Relaxed structures from a DFT study of B on Ca's site in CaF2 (Fm-3m)

They can include metastable forms and reference structures, such as a clean host or a free molecule. Learned potentials proposed many of the starting structures, and made any amorphous part.

A periodic cell (BCa19F40, charge -2, atomic moments summing to 0.5 μB), relaxed in r2SCAN:
60
Lattice="-2.7192 5.4383 8.1575 8.1575 5.4383 2.7192 -8.1575 5.4383 -2.7192" pbc="T T T"
F -8.093 5.479 -2.504
B -7.169 6.301 -2.056
F -4.019 6.852 -1.331
Ca -5.406 5.422 -0.062
Ca -2.713 2.69 -0.015
Ca 0.006 5.429 0.004
Ca -2.689 8.217 0.006
F -6.79 6.819 1.228
F -4.082 4.07 1.318
F -1.373 4.134 1.311
F -4.088 6.807 1.337
F -1.373 6.776 1.327
F 1.363 4.046 1.405
F 4.029 4.13 1.395
F 1.295 6.709 1.383
F 3.998 6.804 1.352
F -4.164 9.537 1.359
F -1.549 9.367 1.574
F 1.583 9.216 1.651
Ca -0.06 2.728 2.674
Ca 2.657 5.448 2.732
Ca -2.734 5.453 2.679
Ca -5.451 8.165 2.684
Ca -0.044 8.154 2.746
Ca -2.737 10.871 2.746
F -9.361 9.374 3.922
F -1.401 4.095 4.007
F -4.096 6.808 4.011
F -1.408 6.782 4.04
F 1.296 4.087 4.102
F 1.304 6.825 4.112
F 3.961 6.786 4.068
F -6.731 9.536 4.083
F -4.077 9.512 4.081
F -4.056 12.263 4.079
F -1.351 9.531 4.173
F 1.363 9.573 4.18
F -1.335 12.237 4.177
F 6.499 7 4.326
Ca 2.715 8.175 5.438
Ca -5.405 10.907 5.441
Ca -0.028 5.447 5.468
Ca -2.727 8.142 5.459
Ca -0.001 10.892 5.471
Ca -2.72 13.638 5.458
F -4.238 6.944 6.646
F -1.221 6.958 6.659
F 4.07 9.549 6.726
F 1.427 6.807 6.808
F -6.7 9.539 6.77
F 1.371 9.532 6.838
F -4.04 9.556 6.783
F -1.336 9.565 6.842
F -4.043 12.215 6.802
F 1.365 12.259 6.757
F -1.352 12.218 6.852
Ca 0.027 8.168 8.174
Ca 2.733 10.888 8.177
Ca -0.019 13.632 8.161
F 3.931 9.395 9.362

A periodic cell (BCa19F40, charge -4, atomic moments summing to 0.4 μB), relaxed in r2SCAN:
60
Lattice="-2.7192 5.4383 8.1575 8.1575 5.4383 2.7192 -8.1575 5.4383 -2.7192" pbc="T T T"
B -7.145 6.431 -1.8
Ca -2.684 2.705 -0.061
Ca -5.503 5.456 -0.133
Ca -2.706 8.212 -0.056
F -1.4 6.798 1.231
F -4.104 4.04 1.29
F -1.398 4.192 1.255
F 1.245 6.707 1.327
F -4.088 6.815 1.295
F 3.984 6.797 1.345
F -4.155 9.524 1.338
F 4.015 4.109 1.373
F 1.337 4.163 1.375
F -6.775 6.809 1.447
F -1.552 9.384 1.446
F 1.794 8.994 1.82
F 0.274 11.139 2.068
Ca -0.014 2.629 2.574
Ca -2.757 5.421 2.601
Ca 2.627 5.448 2.679
Ca -5.441 8.148 2.672
Ca -0.054 8.216 2.696
Ca -2.687 10.864 2.707
F -1.485 6.798 3.852
F -9.4 9.376 3.875
F -1.402 4.111 3.965
F 3.874 6.729 4.047
F -4.125 6.762 3.976
F 1.242 6.795 4.041
F -6.721 9.495 4.031
F -4.065 9.495 4.04
F -4.032 12.246 4.037
F 1.324 4.066 4.067
F -1.395 9.523 4.127
F 1.308 9.525 4.224
F -1.347 12.211 4.21
F 6.24 7.203 4.471
Ca -0.014 5.406 5.431
Ca 2.684 8.149 5.388
Ca -5.412 10.897 5.404
Ca -2.702 13.634 5.399
Ca -2.728 8.117 5.462
Ca 0.001 10.878 5.471
F -0.923 7.2 6.225
F -4.278 6.901 6.579
F 1.515 6.733 6.731
F -6.638 9.526 6.731
F 4.053 9.522 6.696
F -4.046 9.556 6.721
F -3.992 12.213 6.72
F 1.36 9.492 6.84
F -1.372 9.624 6.792
F -1.33 12.248 6.841
F 1.36 12.25 6.825
F -6.611 12.274 6.776
Ca -2.716 10.858 8.121
Ca -0.02 13.694 8.148
Ca -0.137 8.013 8.179
Ca 2.689 10.847 8.156
F 3.96 9.404 9.339

A periodic cell (BCa38F78, charge +1), relaxed in r2SCAN:
117
Lattice="-8.1575 5.4383 8.1575 -8.1575 -8.1575 5.4383 8.1575 5.4383 8.1575" pbc="T T T"
F -0.828 -0.834 0.833
Ca -2.772 0.117 2.78
F -1.354 -1.339 3.905
F 1.333 1.342 3.862
F -4.037 -4.025 4.025
F -4.082 -1.304 4.093
F -4.122 1.411 4.128
F -1.39 1.394 4.204
Ca -5.389 -5.378 5.317
Ca -2.704 -2.692 5.412
Ca -0.018 0.002 5.425
Ca 2.669 2.696 5.375
Ca -5.457 0.028 5.465
Ca -2.773 2.749 5.493
F -7.34 -7.348 6.258
F -4.08 -4.067 6.741
F 1.338 1.36 6.713
F -6.805 -4.253 6.776
F -6.802 -1.36 6.798
F -4.08 -1.361 6.796
F -1.359 -1.359 6.797
F -1.375 1.358 6.84
F -6.804 1.533 6.817
F -4.296 4.092 6.823
F -1.44 4.094 6.811
F 1.302 4.078 6.781
F 3.945 4.064 6.767
F -4.078 1.345 6.855
F -7.357 4.606 7.328
Ca -5.458 -2.746 8.13
Ca -0.002 2.732 8.135
Ca -8.272 -5.382 8.206
Ca -8.143 0.012 8.16
Ca -2.703 -0.029 8.182
Ca -2.738 5.439 8.157
Ca 2.731 5.44 8.158
B 8.146 5.429 8.16
Ca -5.384 2.655 8.275
F -6.841 -4.083 9.504
F -4.122 -4.13 9.462
F -6.783 -1.402 9.515
F -4.081 -1.417 9.503
F -9.499 -1.277 9.517
F -1.319 1.346 9.521
F 1.399 1.396 9.464
F -9.491 1.571 9.499
F -3.951 4.044 9.534
F -1.306 4.064 9.517
F 1.434 4.092 9.503
F 4.288 4.104 9.504
F -9.559 -4.028 9.551
F -6.77 1.236 9.55
F -4.035 1.305 9.568
F -1.355 -1.377 9.688
F -6.558 3.831 9.742
Ca -2.775 -2.835 10.817
Ca 0.112 0.049 10.819
Ca 2.768 2.775 10.846
Ca -8.158 -2.697 10.888
Ca -5.388 -0.054 10.906
Ca -10.828 0.064 10.852
Ca -8.046 2.674 10.928
Ca -2.669 2.657 10.902
Ca -5.396 5.321 10.911
Ca 0 5.419 10.868
F -3.869 -1.385 12.249
F -12.114 -1.328 12.219
F -9.466 -1.344 12.235
F -9.478 1.377 12.234
F 1.388 1.481 12.201
F -4.06 4.014 12.246
F -1.343 3.997 12.239
F 1.375 4.121 12.237
F -4.095 6.751 12.21
F -1.399 6.751 12.204
F -6.723 -1.37 12.253
F -1.332 1.147 12.253
F -6.758 1.326 12.282
F -4.064 1.335 12.285
F -6.796 4.073 12.333
F 1.317 6.804 12.254
F -0.843 -1.906 12.784
Ca -8.16 -0.009 13.616
Ca -5.44 2.702 13.64
Ca 0.015 2.706 13.592
Ca -2.72 5.395 13.577
Ca -0.114 8.106 13.554
Ca -2.761 0.035 13.711
F -1.61 9.283 14.707
F -12.449 -1.373 14.926
F -9.596 -1.375 14.944
F -9.534 1.362 14.914
F -4.1 6.786 14.888
F -6.853 -1.356 14.971
F -4.206 -1.345 14.988
F -6.819 1.362 15.039
F -4.098 1.371 15.018
F -1.364 1.458 14.963
F -6.817 4.079 14.952
F -4.079 4.078 14.954
F -1.343 4.078 14.954
F -1.365 6.697 14.952
F -1.597 -1.131 15.204
Ca -2.766 8.118 16.201
Ca -10.928 -0.029 16.261
Ca -8.176 2.72 16.328
Ca -2.72 2.764 16.331
Ca -5.44 5.454 16.266
Ca -5.488 0.025 16.376
F -9.548 1.329 17.555
F -6.796 4.088 17.575
F -4.069 6.82 17.627
F -4.095 1.407 17.7
F -4.058 4.144 17.661
F -6.826 1.378 17.885
Ca -5.398 2.837 18.995
F -6.569 4.319 20.166

A periodic cell (BCa38F78, charge -1), relaxed in r2SCAN:
117
Lattice="-8.1575 5.4383 8.1575 -8.1575 -8.1575 5.4383 8.1575 5.4383 8.1575" pbc="T T T"
F -0.016 -0.025 0.138
F -1.562 -1.569 1.565
Ca -2.709 -0.015 2.7
F 1.371 1.355 3.945
F -4.047 -4.057 4.071
F -4.084 -1.368 4.086
F -1.334 -1.348 4.148
F -4.079 1.349 4.083
F -1.336 1.353 4.16
Ca -2.686 -2.692 5.435
Ca -5.438 -0.01 5.44
Ca -2.715 2.694 5.449
Ca 2.72 2.708 5.424
Ca -5.334 -5.347 5.467
Ca 0.009 -0.001 5.454
B -7.25 -7.28 5.709
F -6.619 3.923 6.659
F -6.766 -4.137 6.813
F -4.037 -4.046 6.82
F -6.785 -1.418 6.801
F -4.075 -1.361 6.803
F -1.349 -1.353 6.81
F -6.8 1.277 6.805
F -4.078 1.346 6.8
F -1.356 1.358 6.835
F 1.367 1.356 6.773
F -4.004 4.081 6.804
F -1.347 4.075 6.8
F 1.335 4.062 6.789
F 4.001 4.075 6.803
Ca -8.21 -5.442 8.144
Ca -5.428 -2.728 8.184
Ca -8.157 -0.04 8.159
Ca -2.726 -0.006 8.166
Ca -5.456 2.707 8.165
Ca -0.002 2.721 8.158
Ca -2.719 5.44 8.161
Ca 2.684 5.43 8.152
F -9.53 -4.095 9.515
F -6.813 -4.096 9.521
F -4.082 -4.089 9.523
F -9.524 -1.409 9.521
F -6.795 -1.407 9.525
F -4.08 -1.362 9.52
F -1.348 -1.353 9.468
F -9.513 1.262 9.51
F -6.809 1.267 9.511
F -4.077 1.358 9.526
F -1.373 1.374 9.522
F 1.345 1.358 9.506
F -4.005 4.096 9.512
F -1.344 4.085 9.517
F 1.328 4.072 9.527
F 3.995 4.078 9.506
F -6.595 3.869 9.721
Ca -8.166 -2.736 10.877
Ca -2.697 -2.723 10.925
Ca -10.874 -0.011 10.859
Ca -5.446 -0.008 10.882
Ca -0.072 0.019 10.871
Ca -8.166 2.722 10.856
Ca -2.719 2.727 10.884
Ca 2.719 2.721 10.865
Ca -5.424 5.382 10.87
Ca -0.009 5.443 10.887
F -1.502 -1.186 12.102
F -9.549 -1.367 12.233
F -6.845 -1.363 12.233
F -4.149 -1.369 12.244
F -12.297 -1.349 12.235
F -9.523 1.348 12.236
F 1.381 1.293 12.233
F -6.796 1.356 12.24
F -4.082 1.363 12.239
F -1.346 1.433 12.238
F -4.069 4.068 12.247
F -1.358 4.103 12.243
F 1.359 4.055 12.235
F -4.072 6.78 12.244
F -1.355 6.804 12.246
F 1.361 6.782 12.241
F -6.788 4.089 12.335
Ca -8.172 0.006 13.588
Ca -2.728 -0.023 13.598
Ca -5.439 2.709 13.607
Ca 0.007 2.712 13.595
Ca -2.711 5.443 13.613
Ca 0 8.18 13.641
F -1.525 9.351 14.801
F -4.168 -1.377 14.947
F -9.508 1.362 14.945
F -6.799 1.355 14.937
F -1.342 1.419 14.943
F -9.544 -1.355 14.962
F -6.849 -1.36 14.955
F -12.268 -1.329 14.977
F -4.083 1.357 14.966
F -6.784 4.08 15.029
F -4.079 4.077 14.963
F -1.358 4.061 14.951
F -1.347 6.729 14.971
F -4.089 6.785 14.961
F -1.566 -1.171 15.148
Ca -10.859 0.008 16.346
Ca -5.449 -0.023 16.308
Ca -8.153 2.718 16.324
Ca -2.72 2.705 16.305
Ca -5.432 5.436 16.341
Ca -2.698 8.175 16.316
F -9.505 1.376 17.626
F -6.791 1.361 17.614
F -4.071 1.329 17.672
F -4.078 4.05 17.669
F -4.091 6.782 17.689
F -6.787 4.083 17.811
Ca -5.414 2.635 19.027
F -6.87 3.992 20.617

A periodic cell (BCa38F78, charge -3, atomic moments summing to 0.9 μB), relaxed in r2SCAN:
117
Lattice="-8.1575 5.4383 8.1575 -8.1575 -8.1575 5.4383 8.1575 5.4383 8.1575" pbc="T T T"
F -1.56 -1.548 1.493
F 0.257 0.26 2.079
Ca -2.679 -0.005 2.704
F -4.083 -4.076 4.075
F -4.092 -1.355 4.093
F -1.37 -1.366 4.146
F -4.087 1.363 4.077
F -1.359 1.348 4.223
F 1.392 1.383 4.188
Ca -2.744 -2.724 5.43
Ca -5.443 0.018 5.437
Ca -2.714 2.714 5.439
Ca 2.719 2.721 5.448
Ca -5.526 -5.517 5.482
Ca 0.006 0.01 5.451
B -7.161 -7.16 6.477
F -6.661 3.945 6.657
F -4.074 -4.063 6.813
F -6.802 -3.967 6.829
F -4.086 -1.352 6.802
F -1.382 -1.359 6.801
F -6.792 -1.331 6.801
F -6.81 1.318 6.792
F -4.071 1.345 6.789
F -4.004 4.07 6.789
F -1.335 4.071 6.807
F 1.329 4.069 6.808
F 4.01 4.088 6.812
F -1.362 1.364 6.862
F 1.358 1.367 6.856
Ca -8.172 -5.467 8.131
Ca -5.437 2.747 8.136
Ca -5.441 -2.732 8.162
Ca -8.178 -0.022 8.152
Ca -2.722 -0.001 8.171
Ca -0.006 2.713 8.187
Ca 2.681 5.436 8.156
F -9.54 -4.066 9.53
F -6.799 -4.08 9.547
F -4.08 -4.071 9.53
F -9.535 -1.392 9.52
F -6.81 -1.42 9.516
F -4.092 -1.353 9.514
F -1.375 -1.361 9.471
F -6.84 1.208 9.485
F -9.535 1.283 9.501
F -4.08 1.354 9.511
F -1.375 1.367 9.535
F 1.35 1.368 9.537
F -3.937 4.092 9.494
F -1.308 4.088 9.535
F 1.334 4.084 9.534
F 3.997 4.079 9.514
F -6.401 3.628 9.873
Ca -8.168 -2.736 10.87
Ca -2.698 -2.712 10.92
Ca -10.893 -0.004 10.882
Ca -5.462 0.005 10.862
Ca -0.018 -0.006 10.928
Ca -2.726 2.737 10.874
Ca 2.708 2.721 10.897
Ca -8.171 2.774 10.85
Ca -5.463 5.433 10.85
Ca -0.002 5.468 10.891
F -1.52 -1.213 12.109
F -12.113 -1.39 12.249
F -9.476 -1.356 12.226
F -6.824 -1.362 12.225
F -4.155 -1.36 12.228
F -9.533 1.36 12.229
F -6.814 1.356 12.225
F -4.107 1.366 12.222
F -1.379 1.448 12.24
F -1.364 4.128 12.238
F 1.359 4.147 12.236
F -1.357 6.82 12.239
F 1.361 6.826 12.237
F 1.323 1.497 12.262
F -4.057 4.073 12.256
F -4.058 6.809 12.261
F -6.815 4.082 12.357
Ca -10.852 -2.709 13.604
Ca -8.164 0.011 13.571
Ca -2.715 0.009 13.58
Ca -5.45 2.728 13.58
Ca -0.001 2.754 13.608
Ca -2.726 5.458 13.6
Ca -0.007 8.212 13.631
F -1.506 9.392 14.83
F -4.24 -1.382 14.925
F -6.853 -1.346 14.949
F -9.527 1.359 14.919
F -6.809 1.358 14.919
F -4.103 1.377 14.947
F -1.366 1.5 14.933
F -12.124 -1.346 14.982
F -9.488 -1.34 14.959
F -6.796 4.078 14.952
F -4.09 4.085 14.96
F -1.386 4.114 14.956
F -4.094 6.787 14.965
F -1.361 6.761 14.954
F -1.82 -0.966 15.312
Ca -10.882 0.013 16.32
Ca -5.441 0.001 16.3
Ca -8.17 2.722 16.288
Ca -2.729 2.709 16.308
Ca -5.459 5.426 16.34
Ca -2.715 8.176 16.31
F -9.518 1.383 17.618
F -6.809 1.367 17.604
F -6.849 4.06 17.551
F -4.084 1.352 17.665
F -4.086 4.076 17.667
F -4.099 6.793 17.683
Ca -5.45 2.711 19.066
F -6.445 4.434 19.973

A periodic cell (BCa38F78, charge -2, atomic moments summing to 0.5 μB), relaxed in r2SCAN:
117
Lattice="-8.1575 5.4383 8.1575 -8.1575 -8.1575 5.4383 8.1575 5.4383 8.1575" pbc="T T T"
F 0.072 0.054 0.204
F -1.562 -1.556 1.561
Ca -2.732 -0.016 2.71
F 1.373 1.359 3.961
F -4.07 -4.064 4.062
F -4.099 -1.364 4.093
F -1.357 -1.359 4.147
F -4.09 1.36 4.082
F -1.345 1.35 4.168
Ca -5.425 -5.436 5.427
Ca -2.719 -2.708 5.434
Ca -5.446 0.01 5.443
Ca 0.003 0.004 5.436
Ca -2.723 2.71 5.44
Ca 2.714 2.709 5.414
B -7.178 -7.282 6.113
F -6.635 3.91 6.64
F -6.763 -4.067 6.822
F -4.06 -4.055 6.801
F -6.79 -1.385 6.797
F -4.082 -1.353 6.801
F -1.366 -1.351 6.8
F -6.809 1.289 6.803
F -4.078 1.349 6.797
F -1.361 1.361 6.836
F 1.359 1.362 6.771
F -4.006 4.08 6.798
F -1.345 4.072 6.798
F 1.33 4.061 6.788
F 4 4.077 6.795
Ca -8.203 -5.44 8.095
Ca 2.68 5.432 8.147
Ca -5.43 -2.731 8.166
Ca -8.167 -0.035 8.151
Ca -2.721 -0.002 8.169
Ca -5.458 2.739 8.154
Ca -0.007 2.715 8.164
F -9.541 -4.084 9.51
F -6.811 -4.097 9.52
F -4.084 -4.083 9.516
F -9.527 -1.403 9.515
F -6.799 -1.417 9.514
F -4.083 -1.36 9.512
F -1.356 -1.358 9.463
F -6.822 1.236 9.501
F -9.521 1.274 9.499
F -4.08 1.357 9.518
F -1.366 1.366 9.525
F 1.356 1.365 9.502
F -3.975 4.082 9.506
F -1.332 4.087 9.52
F 1.327 4.08 9.523
F 3.995 4.085 9.503
F -6.568 3.769 9.79
Ca -5.409 5.393 10.82
Ca -8.167 -2.742 10.867
Ca -2.695 -2.716 10.914
Ca -10.878 -0.006 10.861
Ca -5.447 -0.009 10.867
Ca -0.016 -0.016 10.911
Ca -8.182 2.709 10.865
Ca -2.71 2.716 10.88
Ca 2.711 2.728 10.868
Ca -0.007 5.457 10.885
F -1.529 -1.194 12.088
F -12.167 -1.352 12.237
F -9.5 -1.364 12.225
F -6.832 -1.364 12.225
F -4.156 -1.371 12.236
F -9.536 1.346 12.238
F -6.802 1.35 12.232
F -4.09 1.359 12.229
F -1.356 1.433 12.242
F 1.364 1.438 12.237
F -4.06 4.064 12.239
F -1.358 4.112 12.237
F 1.358 4.116 12.232
F -4.07 6.79 12.243
F -1.362 6.812 12.236
F 1.358 6.81 12.238
F -6.802 4.096 12.322
Ca -10.873 -2.708 13.594
Ca -8.166 0.003 13.582
Ca -2.718 -0.022 13.591
Ca -5.445 2.721 13.584
Ca 0.007 2.725 13.594
Ca -2.718 5.448 13.601
Ca -0.006 8.196 13.63
F -1.521 9.368 14.81
F -4.207 -1.372 14.94
F -9.516 1.364 14.927
F -6.804 1.36 14.922
F -1.359 1.443 14.939
F -1.37 4.076 14.948
F -4.09 6.792 14.949
F -6.85 -1.353 14.952
F -12.195 -1.313 14.989
F -9.519 -1.348 14.957
F -4.092 1.367 14.953
F -6.793 4.084 14.965
F -4.085 4.081 14.95
F -1.355 6.741 14.96
F -1.663 -1.144 15.202
Ca -10.866 0.019 16.327
Ca -5.453 0.005 16.31
Ca -8.157 2.729 16.301
Ca -2.737 2.71 16.308
Ca -5.442 5.436 16.32
Ca -2.703 8.183 16.313
F -9.514 1.381 17.615
F -6.81 1.375 17.607
F -6.808 4.082 17.632
F -4.087 1.353 17.673
F -4.083 4.076 17.665
F -4.092 6.794 17.675
Ca -5.461 2.709 19.071
F -6.647 4.248 20.234

A periodic cell (BCa38F78, atomic moments summing to 0.6 μB), relaxed in r2SCAN:
117
Lattice="-8.1575 5.4383 8.1575 -8.1575 -8.1575 5.4383 8.1575 5.4383 8.1575" pbc="T T T"
F -1.564 -1.654 1.594
Ca -2.748 -0.127 2.727
F -1.351 1.345 3.888
F -4.082 -4.103 4.122
F -4.1 -1.42 4.093
F -4.071 1.293 4.068
F -1.364 -1.375 4.183
F 1.324 1.324 4.301
F -7.361 -6.875 5.083
Ca -5.456 -0.035 5.429
Ca -2.668 2.655 5.382
Ca -2.722 -2.735 5.477
Ca -0.002 -0.041 5.472
Ca 2.734 2.718 5.497
Ca -5.383 -5.365 5.57
B -7.988 -7.293 6.29
F -1.355 1.328 6.748
F -6.666 4.017 6.749
F -4.039 -4.045 6.849
F -6.833 -3.892 6.783
F -4.085 -1.361 6.807
F -1.356 -1.391 6.819
F -6.809 -1.32 6.812
F -6.793 1.322 6.805
F -4.059 1.329 6.753
F -3.981 4.027 6.764
F -1.343 4.049 6.796
F 1.339 4.069 6.833
F 4.031 4.074 6.84
F 1.354 1.329 6.897
F -6.012 -6.061 7.566
Ca -5.398 2.668 8.043
Ca -2.728 5.397 8.147
Ca -5.421 -2.699 8.193
Ca -8.173 -0.012 8.167
Ca -2.726 -0.025 8.155
Ca -0.016 2.711 8.163
Ca 2.697 5.415 8.171
Ca -8.001 -5.328 8.286
F -1.333 -1.366 9.429
F -9.485 -4.081 9.546
F -4.064 -4.083 9.548
F -9.535 -1.418 9.524
F -6.808 -1.278 9.533
F -4.079 -1.346 9.538
F 1.316 1.339 9.544
F -4.096 1.357 9.484
F -1.409 1.376 9.5
F -6.809 1.59 9.525
F 3.972 4.048 9.532
F -4.323 4.073 9.527
F -1.453 4.067 9.521
F 1.291 4.054 9.547
F -7.33 5.132 9.478
F -6.748 -3.985 9.615
F -9.524 1.218 9.56
Ca -2.71 -2.752 10.912
Ca -8.174 -2.7 10.915
Ca -10.933 -0.05 10.888
Ca -5.461 0.021 10.874
Ca -0.112 0.04 10.851
Ca -2.782 2.747 10.869
Ca 2.691 2.662 10.891
Ca -0.009 5.433 10.906
Ca -8.27 2.65 10.956
Ca -5.383 5.549 10.991
F -1.593 -1.139 11.98
F -6.791 4.047 12.135
F -12.478 -1.39 12.25
F 1.347 1.194 12.247
F -4.115 1.379 12.21
F -1.396 1.461 12.233
F 1.346 4.007 12.243
F -1.381 4.106 12.238
F 1.368 6.771 12.246
F -9.612 -1.382 12.251
F -6.863 -1.362 12.251
F -4.204 -1.359 12.251
F -9.561 1.31 12.277
F -6.831 1.337 12.252
F -4.079 4.098 12.268
F -4.031 6.805 12.318
F -1.344 6.802 12.273
Ca -2.764 -0.007 13.502
Ca -8.167 -0.026 13.627
Ca -5.452 2.712 13.599
Ca -0.025 2.712 13.587
Ca -2.7 5.427 13.646
Ca -0.009 8.191 13.66
F -1.227 -1.99 14.356
F -12.033 -1.419 14.929
F -6.789 1.335 14.95
F -4.089 1.34 14.918
F -1.474 9.401 14.888
F -9.442 -1.389 14.971
F -6.745 -1.383 14.968
F -3.941 -1.38 14.963
F -1.371 1.144 14.975
F -9.502 1.337 14.968
F -4.087 4.049 14.982
F -1.362 3.987 14.97
F -6.794 4.052 15
F -1.352 6.729 14.994
F -4.089 6.761 15.004
Ca -5.415 -0.054 16.299
Ca -8.151 2.68 16.339
Ca -2.708 2.655 16.301
Ca -2.712 8.145 16.324
Ca -10.858 -0.007 16.352
Ca -5.443 5.413 16.368
F -6.765 1.322 17.632
F -4.043 1.278 17.644
F -9.491 1.362 17.663
F -4.077 3.996 17.674
F -4.105 6.749 17.717
F -6.79 4.054 17.912
Ca -5.388 2.575 18.999

A periodic cell (BCa19F40, charge +1), relaxed in r2SCAN:
60
Lattice="-2.7192 5.4383 8.1575 8.1575 5.4383 2.7192 -8.1575 5.4383 -2.7192" pbc="T T T"
F -7.135 6.099 -1.717
F -4.295 6.772 -1.39
F -4.1 4.024 -1.347
Ca -2.81 8.104 -0.138
Ca -2.646 2.648 0.007
Ca -0.026 5.455 0.001
Ca -5.338 5.379 0.086
B 0.599 10.276 0.583
F -0.697 9.949 0.965
F -6.796 6.806 1.183
F -4.08 6.78 1.339
F -1.369 7.035 1.317
F 1.32 3.848 1.356
F -4.03 4.041 1.356
F 1.373 6.702 1.401
F 4.1 6.72 1.382
F 1.431 9.355 1.382
F -3.895 9.484 1.352
F -1.329 4.247 1.46
Ca 2.742 5.371 2.731
Ca -2.743 5.469 2.739
Ca -5.425 8.161 2.694
Ca -2.752 10.962 2.748
Ca -0.124 2.805 2.828
Ca 0.014 8.022 2.817
F -1.375 9.492 3.897
F -1.372 6.745 4.033
F -4.09 6.826 4.028
F 1.365 9.503 4.02
F 1.388 4.097 4.113
F 1.367 6.778 4.11
F 4.022 6.756 4.064
F -6.983 9.474 4.092
F -4.157 9.536 4.068
F -4.101 12.228 4.087
F -1.386 12.222 4.198
F 6.666 6.995 4.303
F -1.364 4.066 4.351
F -9.93 9.965 4.71
Ca 2.746 8.144 5.434
Ca -2.763 8.157 5.449
Ca -5.489 10.826 5.442
Ca 0.015 10.873 5.376
Ca 0.003 5.53 5.478
Ca -2.851 13.559 5.453
F -1.214 7.021 6.626
F -4.122 6.846 6.716
F 1.377 9.529 6.729
F 4.101 9.523 6.737
F -1.376 9.692 6.739
F 1.375 12.202 6.716
F 1.426 6.785 6.818
F -4.089 9.516 6.835
F -4.17 12.132 6.796
F -1.408 12.456 6.867
Ca 0.004 8.227 8.025
Ca 2.786 10.862 8.169
Ca 0.139 13.414 8.195
F 3.901 9.339 9.394
F 1.275 9.505 9.47

A periodic cell (BCa19F40, charge -3, atomic moments summing to 0.9 μB), relaxed in r2SCAN:
60
Lattice="-2.7192 5.4383 8.1575 8.1575 5.4383 2.7192 -8.1575 5.4383 -2.7192" pbc="T T T"
F -6.526 7.125 -0.958
Ca -5.482 5.277 -0.229
Ca -2.713 2.656 0.013
Ca -0.058 5.453 -0.018
Ca -2.814 8.174 0.013
F 1.256 6.658 1.307
F -4.206 6.792 1.311
F -1.43 6.766 1.278
F -4.02 4.139 1.36
F -1.393 4.117 1.376
F 1.247 4.133 1.368
F 3.93 4.069 1.388
F 4.128 6.64 1.44
F -4.26 9.544 1.354
F -6.987 6.938 1.554
F -1.721 9.3 1.612
Ca 0.091 8.298 2.532
F 2.486 8.378 2.541
Ca -0.055 2.732 2.749
Ca -2.75 5.497 2.678
Ca 2.606 5.505 2.75
Ca -5.522 8.173 2.7
Ca -2.736 10.91 2.724
F -4.11 6.83 4.001
F -1.41 6.849 3.971
F -6.919 9.492 4.042
F -4.146 9.538 4.048
F 1.244 4.171 4.098
F 1.204 6.826 4.132
F 4.013 6.768 4.136
F 1.23 9.739 4.121
F -4.12 12.314 4.056
F -1.431 4.128 4.167
F 6.668 6.919 4.229
F -1.412 9.607 4.185
F -9.861 9.854 4.184
F -1.471 12.288 4.163
Ca 2.645 8.239 5.28
Ca -2.737 8.168 5.414
Ca -5.438 10.91 5.373
Ca -0.098 5.528 5.499
Ca -0.065 10.958 5.511
Ca -2.813 13.664 5.492
F -4.182 6.914 6.644
F -1.246 7.066 6.638
F -6.537 9.496 6.715
F 4.05 9.563 6.726
F -6.723 12.201 6.746
F 1.395 6.817 6.77
F -4.008 9.542 6.773
F 1.346 9.511 6.804
F -4.071 12.187 6.753
F -1.345 12.421 6.815
F -1.347 9.655 6.87
F 1.378 12.22 6.898
Ca -0.059 8.141 8.203
Ca 2.735 10.856 8.187
Ca 0.09 13.51 8.382
B -1.634 15.347 8.443
F 3.821 9.346 9.396

A periodic cell (BCa19F40, charge +1), relaxed in HSE06:
60
Lattice="-2.7192 5.4383 8.1575 8.1575 5.4383 2.7192 -8.1575 5.4383 -2.7192" pbc="T T T"
F -7.316 6.232 -1.931
F -4.335 6.781 -1.362
Ca -2.846 8.049 -0.113
Ca -5.432 5.33 0.026
Ca 0.002 5.436 0
B -0.005 10.866 0.002
Ca -2.688 2.757 0.106
F -0.795 10.059 0.852
F -6.802 6.837 1.161
F 1.268 3.797 1.329
F 3.937 4.081 1.337
F -1.333 7.076 1.273
F -4.075 4.071 1.362
F 1.455 6.568 1.363
F -4.111 6.768 1.427
F -3.879 9.484 1.356
F -1.363 4.31 1.457
F 1.665 9.206 1.569
Ca 0.105 8.126 2.689
Ca -5.436 8.161 2.72
Ca -2.743 10.99 2.727
Ca -0.115 2.831 2.848
Ca 2.772 5.383 2.753
Ca -2.75 5.502 2.77
F -1.356 9.538 3.824
F -1.332 6.802 3.941
F -4.146 9.552 4.049
F 1.43 4.114 4.111
F 1.365 6.813 4.075
F 4.008 6.776 4.062
F -6.996 9.485 4.085
F -4.08 12.251 4.083
F 1.343 9.544 4.153
F -1.382 12.239 4.219
F -1.359 4.1 4.337
F -4.07 6.837 4.279
F 6.593 7.107 4.38
F -10.097 10.056 4.593
Ca -2.601 8.268 5.312
Ca 0.029 5.553 5.431
Ca 2.723 8.162 5.439
Ca -5.488 10.822 5.405
Ca 0.036 10.94 5.388
Ca -2.82 13.563 5.47
F -1.156 7.103 6.502
F 4.1 9.545 6.725
F -1.351 9.746 6.702
F 1.396 12.208 6.731
F 1.434 6.779 6.814
F -3.984 9.235 6.829
F -6.654 9.519 6.821
F 1.36 9.51 6.796
F -4.172 12.005 6.797
F -1.384 12.513 6.887
F -3.573 6.233 7.372
Ca -0.028 8.196 8.051
Ca 2.716 10.769 8.134
Ca 0.129 13.488 8.272
F 3.773 9.202 9.305
F 1.616 12.22 9.52
